Relaxed structures: Ga2Se3

One point defect at a time was put into Ga2Se3: Ga vacancy (site 2 of 2); Se vacancy (site 1 of 3); Ga interstitial. The perfect cell has 30 atoms. Its lattice was held, and the atoms relaxed.

A neutral Ga vacancy (site 2 of 2) in Ga2Se3 (Cc), 30-atom cell, spin-polarized, relaxed in r2SCAN (VASP):
29
Lattice="-1.2203 -5.9034 -6.3395 -1.2203 5.9034 -6.3395 8.8587 0 -6.3364" pbc="T T T"
Se 5.335 -1.015 -13.546
Se 2.198 0.921 -13.377
Se 5.361 2.948 -13.293
Ga 7.531 -1.025 -12.761
Ga 4.396 -2.965 -12.673
Ga 0.898 -1.055 -12.565
Se 4.371 0.953 -10.352
Se 7.893 -0.957 -10.308
Se 1.11 3.215 -10.258
Se 4.515 -2.974 -10.194
Se 1.249 -1.036 -10.223
Se 7.829 2.943 -10.234
Se 4.647 4.992 -10.249
Se -1.639 1.062 -9.607
Ga 3.405 2.96 -9.564
Ga 3.247 -4.969 -9.472
Ga 0.156 -3.015 -9.547
Ga 6.56 0.969 -9.537
Ga 6.851 -3.014 -9.366
Se -0.362 1.009 -7.572
Se 3.26 -0.913 -7.239
Se -0.024 -3.02 -7.052
Se 6.83 0.944 -7.077
Se 3.284 2.843 -7.097
Se -0.062 4.97 -7.131
Ga 2.343 -2.891 -6.304
Ga 5.417 -0.897 -6.321
Ga -1.131 3.056 -6.324
Se 2.291 0.847 -4.043

A neutral Se vacancy (site 1 of 3) in Ga2Se3 (Cc), 30-atom cell, relaxed in r2SCAN (VASP):
29
Lattice="-1.2203 -5.9034 -6.3395 -1.2203 5.9034 -6.3395 8.8587 0 -6.3364" pbc="T T T"
Se 6.523 0.92 -16.48
Se 5.45 -0.952 -13.529
Se 2.064 0.907 -13.43
Se 5.421 2.804 -13.352
Ga 0.844 -1.159 -12.756
Ga 4.567 -2.916 -12.626
Ga 7.57 -0.361 -12.6
Se 1.2 -0.919 -10.306
Se 4.479 0.97 -10.347
Se 1.113 3.125 -10.279
Se 4.403 -2.879 -10.187
Se 7.902 -0.906 -10.177
Se 7.706 3.001 -10.181
Se 4.515 4.998 -10.211
Ga -0.073 1.086 -10.098
Ga 3.136 -4.89 -9.532
Ga 3.488 2.899 -9.489
Ga -0.059 -2.882 -9.398
Ga 6.756 -2.911 -9.424
Ga 6.613 0.994 -9.342
Se 3.408 -0.904 -7.228
Se -0.101 4.286 -7.175
Se -0.05 -2.552 -6.986
Se 3.422 2.809 -7.048
Se 6.95 0.92 -6.942
Ga 2.322 -2.81 -6.426
Ga 5.574 -1.021 -6.32
Ga -1.001 2.237 -6.232
Se 2.148 1.091 -3.988

A neutral Se vacancy (site 1 of 3) in Ga2Se3 (Cc), 30-atom cell, relaxed in PBEsol (GPAW):
29
Lattice="-1.194 -5.8319 -6.2924 -1.194 5.8319 -6.2924 8.8027 0 -6.3154" pbc="T T T"
Se 6.471 0.855 -16.404
Se 5.421 -0.923 -13.508
Se 2.148 0.891 -13.313
Se 5.377 2.697 -13.25
Ga 0.876 -1.149 -12.66
Ga 7.561 -0.362 -12.554
Ga 4.557 -2.893 -12.549
Se 4.459 0.925 -10.342
Se 1.282 -0.907 -10.206
Se 1.099 3.166 -10.173
Se 4.357 -2.761 -10.108
Se 7.933 -0.896 -10.124
Se 7.633 3.031 -10.14
Se 4.564 4.946 -10.127
Ga -0.051 1.08 -10.013
Ga 3.141 -4.816 -9.47
Ga 6.721 -2.876 -9.374
Ga 3.475 2.858 -9.423
Ga -0.043 -2.844 -9.339
Ga 6.593 0.986 -9.298
Se 3.387 -0.856 -7.229
Se -0.115 4.28 -7.158
Se 3.377 2.69 -6.981
Se -0.072 -2.571 -6.911
Se 6.986 0.9 -6.891
Ga 2.318 -2.774 -6.372
Ga 5.555 -1.013 -6.29
Ga -0.983 2.217 -6.194
Se 2.119 1.041 -4.004

A neutral Ga interstitial in Ga2Se3 (Cc), 30-atom cell, relaxed in r2SCAN (VASP):
31
Lattice="-1.2203 -5.9034 -6.3395 -1.2203 5.9034 -6.3395 8.8587 0 -6.3364" pbc="T T T"
Se 6.83 0.677 -16.665
Ga 6.937 -1.524 -15.577
Se 5.51 2.823 -13.623
Se 5.699 -1.075 -13.461
Se 2.333 0.872 -13.458
Ga 4.531 -3.072 -12.672
Ga 1.046 -1.062 -12.621
Se 6.908 2.932 -10.65
Se 4.346 -2.923 -10.281
Se 4.467 5.032 -10.251
Se 1.588 -0.956 -10.245
Se 4.254 0.777 -10.204
Se 8.051 -0.874 -10.133
Se 1.155 3.059 -10.124
Ga 6.794 -3.078 -9.757
Ga 3.026 -4.894 -9.543
Ga 6.484 0.843 -9.523
Ga 0.199 0.899 -9.531
Ga 3.506 2.892 -9.501
Ga 0.161 -2.708 -9.204
Se 3.413 -1.048 -7.175
Se 0.1 4.87 -7.187
Se 0.294 0.909 -7.062
Se 6.967 0.879 -7.106
Se 3.441 2.822 -7.061
Se 0.202 -3.11 -6.755
Ga -1.01 2.909 -6.553
Ga 5.615 -1.07 -6.394
Ga 2.548 -2.991 -6.206
Ga -0.91 -1.032 -6.181
Se 2.021 1.157 -3.895

A neutral Ga interstitial in Ga2Se3 (Cc), 30-atom cell, relaxed in PBEsol (GPAW):
31
Lattice="-1.194 -5.8319 -6.2924 -1.194 5.8319 -6.2924 8.8027 0 -6.3154" pbc="T T T"
Se 6.782 0.762 -16.651
Ga 6.9 -1.412 -15.46
Se 5.466 2.694 -13.495
Se 5.642 -0.98 -13.353
Se 2.411 0.85 -13.371
Ga 4.517 -3.034 -12.603
Ga 1.069 -1.063 -12.556
Se 6.851 2.906 -10.573
Se 4.291 -2.801 -10.198
Se 1.657 -0.945 -10.178
Se 4.26 0.703 -10.164
Se 4.513 4.981 -10.184
Se 8.093 -0.94 -10.041
Se 1.161 3.106 -10.044
Ga 6.711 -3.023 -9.661
Ga 3.011 -4.832 -9.493
Ga 0.224 0.913 -9.475
Ga 6.501 0.794 -9.436
Ga 3.519 2.842 -9.448
Ga 0.168 -2.653 -9.161
Se 3.381 -1.005 -7.21
Se 0.079 4.867 -7.173
Se 0.384 0.885 -6.999
Se 7.011 0.856 -7.025
Se 3.38 2.694 -7.007
Se 0.183 -3.169 -6.728
Ga -0.967 2.864 -6.498
Ga 5.584 -1.071 -6.369
Ga 2.541 -2.953 -6.176
Ga -0.88 -1.053 -6.143
Se 1.965 1.118 -3.931
